Relaxed structures: MgZn2WAs4

In MgZn2WAs4, every Mg atom was replaced by Ca, Cu or Cd. Each began in the structure of MgZn2WAs4, and the atoms and the lattice relaxed within its symmetry.

MgZn2WAs4 (I-42m), relaxed in vdW-DF2 (VASP):
{"group": "I-42m", "cell": {"a": 6.025, "c": 11.693}, "sites": [["As", "8i", 0.233, 0.233, 0.6234], ["Mg", "2a", 0, 0, 0], ["W", "2b", 0, 0, 0.5], ["Zn", "4d", 0, 0.5, 0.25]]}

MgZn2WAs4 (I-42m), relaxed in r2SCAN+SOC (our DFT code):
{"group": "I-42m", "cell": {"a": 5.829, "c": 11.193}, "sites": [["As", "8i", 0.2316, 0.2316, 0.6276], ["Mg", "2a", 0, 0, 0], ["W", "2b", 0, 0, 0.5], ["Zn", "4d", 0, 0.5, 0.25]]}

MgZn2WAs4 (I-42m), relaxed in HSE06 (our DFT code):
{"group": "I-42m", "cell": {"a": 5.863, "c": 11.208}, "sites": [["As", "8i", 0.2307, 0.2307, 0.6262], ["Mg", "2a", 0, 0, 0], ["W", "2b", 0, 0, 0.5], ["Zn", "4d", 0, 0.5, 0.25]]}

MgZn2WAs4 (I-42m), relaxed in HISS (our DFT code):
{"group": "I-42m", "cell": {"a": 5.847, "c": 11.136}, "sites": [["As", "8i", 0.2304, 0.2304, 0.6266], ["Mg", "2a", 0, 0, 0], ["W", "2b", 0, 0, 0.5], ["Zn", "4d", 0, 0.5, 0.25]]}

MgZn2WAs4 (I-42m), relaxed in rev-vdW-DF2 (CP2K):
{"group": "I-42m", "cell": {"a": 5.885, "c": 11.338}, "sites": [["As", "8i", 0.2315, 0.2315, 0.6275], ["Mg", "2a", 0, 0, 0], ["W", "2b", 0, 0, 0.5], ["Zn", "4d", 0, 0.5, 0.25]]}

CaZn2WAs4 (I-42m), relaxed in PBEsol (our DFT code):
{"group": "I-42m", "cell": {"a": 6.076, "c": 10.777}, "sites": [["As", "8i", 0.2159, 0.2159, 0.6373], ["Ca", "2a", 0, 0, 0], ["W", "2b", 0, 0, 0.5], ["Zn", "4d", 0, 0.5, 0.25]]}

CaZn2WAs4 (I-42m), relaxed in vdW-DF2 (VASP):
{"group": "I-42m", "cell": {"a": 6.307, "c": 11.426}, "sites": [["As", "8i", 0.218, 0.218, 0.6299], ["Ca", "2a", 0, 0, 0], ["W", "2b", 0, 0, 0.5], ["Zn", "4d", 0, 0.5, 0.25]]}

CaZn2WAs4 (I-42m), relaxed in r2SCAN+SOC (our DFT code):
{"group": "I-42m", "cell": {"a": 6.121, "c": 10.83}, "sites": [["As", "8i", 0.2156, 0.2156, 0.636], ["Ca", "2a", 0, 0, 0], ["W", "2b", 0, 0, 0.5], ["Zn", "4d", 0, 0.5, 0.25]]}

CaZn2WAs4 (I-42m), relaxed in HSE06 (our DFT code):
{"group": "I-42m", "cell": {"a": 6.165, "c": 10.82}, "sites": [["As", "8i", 0.2147, 0.2147, 0.6348], ["Ca", "2a", 0, 0, 0], ["W", "2b", 0, 0, 0.5], ["Zn", "4d", 0, 0.5, 0.25]]}

CaZn2WAs4 (I-42m), relaxed in HISS (our DFT code):
{"group": "I-42m", "cell": {"a": 6.147, "c": 10.757}, "sites": [["As", "8i", 0.2143, 0.2143, 0.6352], ["Ca", "2a", 0, 0, 0], ["W", "2b", 0, 0, 0.5], ["Zn", "4d", 0, 0.5, 0.25]]}

CaZn2WAs4 (I-42m), relaxed in rev-vdW-DF2 (CP2K):
{"group": "I-42m", "cell": {"a": 6.168, "c": 10.94}, "sites": [["As", "8i", 0.217, 0.217, 0.6348], ["Ca", "2a", 0, 0, 0], ["W", "2b", 0, 0, 0.5], ["Zn", "4d", 0, 0.5, 0.25]]}

CuZn2WAs4 (I-42m), relaxed in PBEsol (our DFT code):
{"group": "I-42m", "cell": {"a": 5.619, "c": 11.025}, "sites": [["As", "8i", 0.2493, 0.2493, 0.1187], ["Cu", "2a", 0, 0, 0], ["W", "2b", 0, 0, 0.5], ["Zn", "4d", 0, 0.5, 0.25]]}

CuZn2WAs4 (I-42m), relaxed in vdW-DF2 (VASP):
{"group": "I-42m", "cell": {"a": 5.905, "c": 11.59}, "sites": [["As", "8i", 0.2453, 0.2453, 0.6167], ["Cu", "2a", 0, 0, 0], ["W", "2b", 0, 0, 0.5], ["Zn", "4d", 0, 0.5, 0.25]]}

CuZn2WAs4 (I-42m), relaxed in r2SCAN+SOC (our DFT code):
{"group": "I-42m", "cell": {"a": 5.667, "c": 11.038}, "sites": [["As", "8i", 0.249, 0.249, 0.6187], ["Cu", "2a", 0, 0, 0], ["W", "2b", 0, 0, 0.5], ["Zn", "4d", 0, 0.5, 0.25]]}

CuZn2WAs4 (I-42m), relaxed in HSE06 (our DFT code):
{"group": "I-42m", "cell": {"a": 5.732, "c": 11.015}, "sites": [["As", "8i", 0.2463, 0.2463, 0.6173], ["Cu", "2a", 0, 0, 0], ["W", "2b", 0, 0, 0.5], ["Zn", "4d", 0, 0.5, 0.25]]}

CuZn2WAs4 (I-42m), relaxed in HISS (our DFT code):
{"group": "I-42m", "cell": {"a": 5.728, "c": 10.904}, "sites": [["As", "8i", 0.2454, 0.2454, 0.618], ["Cu", "2a", 0, 0, 0], ["W", "2b", 0, 0, 0.5], ["Zn", "4d", 0, 0.5, 0.25]]}

CuZn2WAs4 (I-42m), relaxed in rev-vdW-DF2 (CP2K):
{"group": "I-42m", "cell": {"a": 5.721, "c": 11.204}, "sites": [["As", "8i", 0.2488, 0.2488, 0.6183], ["Cu", "2a", 0, 0, 0], ["W", "2b", 0, 0, 0.5], ["Zn", "4d", 0, 0.5, 0.25]]}

CdZn2WAs4 (I-42m), relaxed in PBEsol (our DFT code):
{"group": "I-42m", "cell": {"a": 5.794, "c": 11.217}, "sites": [["As", "8i", 0.2301, 0.2301, 0.6301], ["Cd", "2a", 0, 0, 0], ["W", "2b", 0, 0, 0.5], ["Zn", "4d", 0, 0.5, 0.25]]}

CdZn2WAs4 (I-42m), relaxed in vdW-DF2 (VASP):
{"group": "I-42m", "cell": {"a": 6.101, "c": 11.709}, "sites": [["As", "8i", 0.2261, 0.2261, 0.6276], ["Cd", "2a", 0, 0, 0], ["W", "2b", 0, 0, 0.5], ["Zn", "4d", 0, 0.5, 0.25]]}

CdZn2WAs4 (I-42m), relaxed in r2SCAN+SOC (our DFT code):
{"group": "I-42m", "cell": {"a": 5.839, "c": 11.255}, "sites": [["As", "8i", 0.2291, 0.2291, 0.6296], ["Cd", "2a", 0, 0, 0], ["W", "2b", 0, 0, 0.5], ["Zn", "4d", 0, 0.5, 0.25]]}

CdZn2WAs4 (I-42m), relaxed in HSE06 (our DFT code):
{"group": "I-42m", "cell": {"a": 5.876, "c": 11.274}, "sites": [["As", "8i", 0.228, 0.228, 0.6282], ["Cd", "2a", 0, 0, 0], ["W", "2b", 0, 0, 0.5], ["Zn", "4d", 0, 0.5, 0.25]]}

CdZn2WAs4 (I-42m), relaxed in HISS (our DFT code):
{"group": "I-42m", "cell": {"a": 5.848, "c": 11.215}, "sites": [["As", "8i", 0.2283, 0.2283, 0.6283], ["Cd", "2a", 0, 0, 0], ["W", "2b", 0, 0, 0.5], ["Zn", "4d", 0, 0.5, 0.25]]}

CdZn2WAs4 (I-42m), relaxed in rev-vdW-DF2 (CP2K):
{"group": "I-42m", "cell": {"a": 5.904, "c": 11.369}, "sites": [["As", "8i", 0.2287, 0.2287, 0.6293], ["Cd", "2a", 0, 0, 0], ["W", "2b", 0, 0, 0.5], ["Zn", "4d", 0, 0.5, 0.25]]}

CdZn2WAs4 (I-42m), held on the lattice of MgZn2WAs4, relaxed in r2SCAN (our DFT code):
{"group": "I-42m", "cell": {"a": 5.831, "c": 11.193}, "sites": [["As", "8i", 0.2293, 0.2293, 0.6298], ["Cd", "2a", 0, 0, 0], ["W", "2b", 0, 0, 0.5], ["Zn", "4d", 0, 0.5, 0.25]]}

CdZn2WAs4 (I-42m), held on the lattice of MgZn2WAs4, relaxed in PBEsol (our DFT code):
{"group": "I-42m", "cell": {"a": 5.803, "c": 11.138}, "sites": [["As", "8i", 0.2303, 0.2303, 0.6302], ["Cd", "2a", 0, 0, 0], ["W", "2b", 0, 0, 0.5], ["Zn", "4d", 0, 0.5, 0.25]]}

CdZn2WAs4 (I-42m), held on the lattice of MgZn2WAs4, relaxed in vdW-DF2 (VASP):
{"group": "I-42m", "cell": {"a": 6.025, "c": 11.695}, "sites": [["As", "8i", 0.2272, 0.2272, 0.6282], ["Cd", "2a", 0, 0, 0], ["W", "2b", 0, 0, 0.5], ["Zn", "4d", 0, 0.5, 0.25]]}

CdZn2WAs4 (I-42m), held on the lattice of MgZn2WAs4, relaxed in r2SCAN+SOC (our DFT code):
{"group": "I-42m", "cell": {"a": 5.829, "c": 11.194}, "sites": [["As", "8i", 0.2294, 0.2294, 0.6298], ["Cd", "2a", 0, 0, 0], ["W", "2b", 0, 0, 0.5], ["Zn", "4d", 0, 0.5, 0.25]]}

CdZn2WAs4 (I-42m), held on the lattice of MgZn2WAs4, relaxed in HSE06 (our DFT code):
{"group": "I-42m", "cell": {"a": 5.864, "c": 11.208}, "sites": [["As", "8i", 0.2284, 0.2284, 0.6285], ["Cd", "2a", 0, 0, 0], ["W", "2b", 0, 0, 0.5], ["Zn", "4d", 0, 0.5, 0.25]]}

CdZn2WAs4 (I-42m), held on the lattice of MgZn2WAs4, relaxed in HISS (our DFT code):
{"group": "I-42m", "cell": {"a": 5.847, "c": 11.135}, "sites": [["As", "8i", 0.2286, 0.2286, 0.6286], ["Cd", "2a", 0, 0, 0], ["W", "2b", 0, 0, 0.5], ["Zn", "4d", 0, 0.5, 0.25]]}

CdZn2WAs4 (I-42m), held on the lattice of MgZn2WAs4, relaxed in rev-vdW-DF2 (CP2K):
{"group": "I-42m", "cell": {"a": 5.886, "c": 11.338}, "sites": [["As", "8i", 0.2291, 0.2291, 0.6295], ["Cd", "2a", 0, 0, 0], ["W", "2b", 0, 0, 0.5], ["Zn", "4d", 0, 0.5, 0.25]]}
